Relaxed structures: ScIrGa2

The outermost plane of Sc on both faces of a (110) film of ScIrGa2 was replaced by Mg, Y or Hf. The film has 16 atoms in its cell. They relaxed, at the in-plane lattice that an earlier step gave it.

A (110) film of ScIrGa2, about 8 Å thick (on the ordered crystal's own axes), relaxed in PBEsol:
16
Lattice="6.5484 0 0 0 5.2352 0 0 0 20.0251" pbc="T T F"
Sc 1.637 4.336 6.824
Ir 4.911 3.287 7.236
Ga 0.34 1.804 7.38
Ga 2.934 1.804 7.38
Ga 3.606 4.917 8.68
Ga 6.217 4.917 8.68
Ir 1.637 3.325 9.188
Sc 4.911 2.437 9.588
Sc 1.637 0.903 10.437
Ir 4.911 0.015 10.838
Ga 0.332 3.659 11.345
Ga 2.943 3.659 11.345
Ga 3.614 1.536 12.645
Ga 6.209 1.536 12.645
Ir 1.637 0.053 12.789
Sc 4.911 4.239 13.201

A (110) film of ScIrGa2, about 8 Å thick (on the ordered crystal's own axes), relaxed in r2SCAN:
16
Lattice="6.5484 0 0 0 5.2352 0 0 0 20.0251" pbc="T T F"
Sc 1.637 4.34 6.793
Ir 4.911 3.294 7.206
Ga 0.341 1.809 7.348
Ga 2.933 1.809 7.348
Ga 3.608 4.922 8.668
Ga 6.215 4.922 8.668
Ir 1.637 3.33 9.189
Sc 4.911 2.437 9.571
Sc 1.637 0.903 10.454
Ir 4.911 0.01 10.836
Ga 0.334 3.654 11.357
Ga 2.941 3.654 11.357
Ga 3.616 1.53 12.677
Ga 6.207 1.53 12.677
Ir 1.637 0.046 12.82
Sc 4.911 4.235 13.232

A (110) film of ScIrGa2, about 8 Å thick (on the ordered crystal's own axes), with Mg for the outermost Sc, relaxed in PBEsol:
16
Lattice="6.5484 0 0 0 5.2352 0 0 0 19.3774" pbc="T T F"
Mg 1.637 4.647 6.434
Ir 4.911 3.287 6.938
Ga 0.324 1.848 7.098
Ga 2.95 1.848 7.098
Ga 3.605 4.908 8.425
Ga 6.217 4.908 8.425
Ir 1.637 3.353 8.762
Sc 4.911 2.354 9.257
Sc 1.637 0.986 10.12
Ir 4.911 5.222 10.615
Ga 0.331 3.667 10.952
Ga 2.943 3.667 10.952
Ga 3.598 1.492 12.279
Ga 6.224 1.492 12.279
Ir 1.637 0.053 12.44
Mg 4.911 3.928 12.944

A (110) film of ScIrGa2, about 8 Å thick (on the ordered crystal's own axes), with Mg for the outermost Sc, relaxed in r2SCAN:
16
Lattice="6.5484 0 0 0 5.2352 0 0 0 19.3774" pbc="T T F"
Mg 1.637 4.65 6.44
Ir 4.911 3.279 6.911
Ga 0.329 1.847 7.071
Ga 2.945 1.847 7.071
Ga 3.606 4.905 8.419
Ga 6.216 4.905 8.419
Ir 1.637 3.348 8.76
Sc 4.911 2.351 9.244
Sc 1.637 0.989 10.133
Ir 4.911 5.227 10.618
Ga 0.332 3.671 10.959
Ga 2.942 3.671 10.959
Ga 3.603 1.493 12.307
Ga 6.219 1.493 12.307
Ir 1.637 0.061 12.466
Mg 4.911 3.925 12.937

A (110) film of ScIrGa2, about 8 Å thick (on the ordered crystal's own axes), with Y for the outermost Sc, relaxed in PBEsol:
16
Lattice="6.5484 0 0 0 5.2352 0 0 0 19.3774" pbc="T T F"
Y 1.637 4.339 6.284
Ir 4.911 3.315 6.907
Ga 0.316 1.803 7.068
Ga 2.958 1.803 7.068
Ga 3.602 4.919 8.371
Ga 6.22 4.919 8.371
Ir 1.637 3.325 8.846
Sc 4.911 2.428 9.272
Sc 1.637 0.912 10.106
Ir 4.911 0.015 10.531
Ga 0.328 3.656 11.007
Ga 2.946 3.656 11.007
Ga 3.59 1.537 12.309
Ga 6.232 1.537 12.309
Ir 1.637 0.025 12.47
Y 4.911 4.236 13.093

A (110) film of ScIrGa2, about 8 Å thick (on the ordered crystal's own axes), with Y for the outermost Sc, relaxed in r2SCAN:
16
Lattice="6.5484 0 0 0 5.2352 0 0 0 19.3774" pbc="T T F"
Y 1.637 4.343 6.245
Ir 4.911 3.318 6.879
Ga 0.316 1.806 7.044
Ga 2.959 1.806 7.044
Ga 3.605 4.92 8.36
Ga 6.218 4.92 8.36
Ir 1.637 3.328 8.846
Sc 4.911 2.426 9.261
Sc 1.637 0.914 10.116
Ir 4.911 0.011 10.531
Ga 0.331 3.655 11.017
Ga 2.943 3.655 11.017
Ga 3.59 1.534 12.333
Ga 6.233 1.534 12.333
Ir 1.637 0.021 12.498
Y 4.911 4.232 13.133

A (110) film of ScIrGa2, about 8 Å thick (on the ordered crystal's own axes), with Hf for the outermost Sc, relaxed in PBEsol:
16
Lattice="6.5484 0 0 0 5.2352 0 0 0 19.3774" pbc="T T F"
Hf 1.637 4.307 6.571
Ir 4.911 3.344 6.853
Ga 0.343 1.815 6.974
Ga 2.931 1.815 6.974
Ga 3.614 4.963 8.322
Ga 6.208 4.963 8.322
Ir 1.637 3.345 8.905
Sc 4.911 2.477 9.214
Sc 1.637 0.863 10.164
Ir 4.911 5.23 10.473
Ga 0.34 3.612 11.055
Ga 2.934 3.612 11.055
Ga 3.617 1.525 12.403
Ga 6.205 1.525 12.403
Ir 1.637 5.231 12.525
Hf 4.911 4.268 12.807

A (110) film of ScIrGa2, about 8 Å thick (on the ordered crystal's own axes), with Hf for the outermost Sc, relaxed in r2SCAN:
16
Lattice="6.5484 0 0 0 5.2352 0 0 0 19.3774" pbc="T T F"
Hf 1.637 4.302 6.554
Ir 4.911 3.342 6.82
Ga 0.348 1.815 6.94
Ga 2.926 1.815 6.94
Ga 3.619 4.965 8.301
Ga 6.203 4.965 8.301
Ir 1.637 3.355 8.919
Sc 4.911 2.48 9.199
Sc 1.637 0.86 10.178
Ir 4.911 5.22 10.458
Ga 0.345 3.61 11.076
Ga 2.929 3.61 11.076
Ga 3.622 1.524 12.437
Ga 6.2 1.524 12.437
Ir 1.637 5.233 12.558
Hf 4.911 4.273 12.824
